Monoclinic Ba4NiP from first principles

This crystal was derived from Ba4PtP (P2/m) by replacing Pt by Ni.

Method
Structure relaxed by r2SCAN in the program VASP. Relaxed separately: PBEsol (VASP), the machine-learned potential PET-OMat-S and SG4 (VASP).

Computing times, on virtual CPUs of a shared Intel Xeon server
Method | k-points | One run
r2SCAN (VASP) | 5×8×5 | not given
PBEsol (VASP) | 5×8×5 | not given
SG4 (VASP) | 5×8×5 | not given
PET-OMat-S | n/a | under 1 s on 1 CPU
PBEsol+DMFT (w2dynamics) | 8×4×4 | 12 min on 8 CPUs
One run is the wall time to compute the 6-atom cell from scratch, at fixed geometry with those k-points, plus any analysis of its bands, orbitals and charges, which differs between methods. DMFT's k-points and times are for primitive cells, which can have fewer atoms, and one run covers its bands and all the iterations of its loop.

The properties listed below are for a state with no moment on Ni. The formation energy's elemental references include orthorhombic P. SG4 is a GGA for solids, built on the semiclassical atom's expansion to fourth order. The density of states is a broadened average over interpolated bands, and can be 20% or more from the value at the Fermi level itself.

Structure
The crystal is monoclinic (P2/m). Its primitive cell in extended XYZ format, in Å:
6
Lattice="7.8423 0 0.0109 0 4.5798 0 -0.0689 0 7.9644" pbc="T T T"
P -0.034 2.29 3.982
Ba 1.615 0 5.406
Ba 6.159 0 2.57
Ba 1.696 2.29 1.378
Ba 6.077 2.29 6.597
Ni 0 0 0

Properties
Property | r2SCAN | PBEsol | PET-OMat-S | SG4
Formation energy (eV/atom) | −0.434 | −0.354 | −0.355 | n/a
Volume per atom (Å³) | 47.68 | 44.21 | 48.20 | 44.63
Density of states at E_F (states/eV per atom) | 0.64 | 0.70 | n/a | 0.69

It has no band gap in r2SCAN. Local-orbital LDA in the program SIESTA disagrees on the volume per atom, giving 39.51 Å³. Dynamical mean-field theory (PBEsol+DMFT in w2dynamics; U = 8.5 eV and J = 0.93 eV on Ni d; a static U of 2 eV on P p) describes the paramagnet at 600 K. Such results depend on U and J, and some true Mott insulators stay metals. The paramagnet is a Fermi liquid. It has a mass enhancement of 1.0 and no large unscreened d moment.

Stability
At 0 K, PET-OMat-S finds almost no stiffness against one strain.